Computed properties of In2SSeTe (R3m)

This crystal was modelled from Sb2SSeTe (R3m; itself made from Sb2Te3 by substitution) by replacing Sb by In.

PBE+D3(BJ): plane-wave DFT (GPAW), gave the structure

Computing times, on virtual CPUs of a shared Intel Xeon (Granite Rapids) server
Method | k-points | One run
PBE+D3(BJ) (GPAW) | 10×10×10 | 5.1 min on 8 CPUs
HSE06 (our DFT code) | 6×6×6 | not given
One run is the wall time to compute the 5-atom cell from scratch, at fixed geometry with those k-points, plus any analysis of its bands, orbitals and charges, which differs between methods.

The density of states is a broadened average over interpolated bands, and can be 20% or more from the value at the Fermi level itself. The formation energy's elemental references include the S8 molecule.

The crystal is trigonal (R3m). Its primitive cell in fractional coordinates:
a, b, c = 3.994, 3.994, 9.511 Å; α, β, γ = 102.12°, 90°, 120°
S 0.2159 0.4317 0.6476
Se 0.788 0.5759 0.3639
In 0.4064 0.8128 0.2192
In 0.591 0.182 0.773
Te 0.9988 0.9975 0.9963

Property | PBE+D3(BJ)
Formation energy (eV/atom) | −0.436
Volume per atom (Å³) | 25.49
Density of states at E_F (states/eV per atom) | 0.21

It has no band gap in PBE+D3(BJ).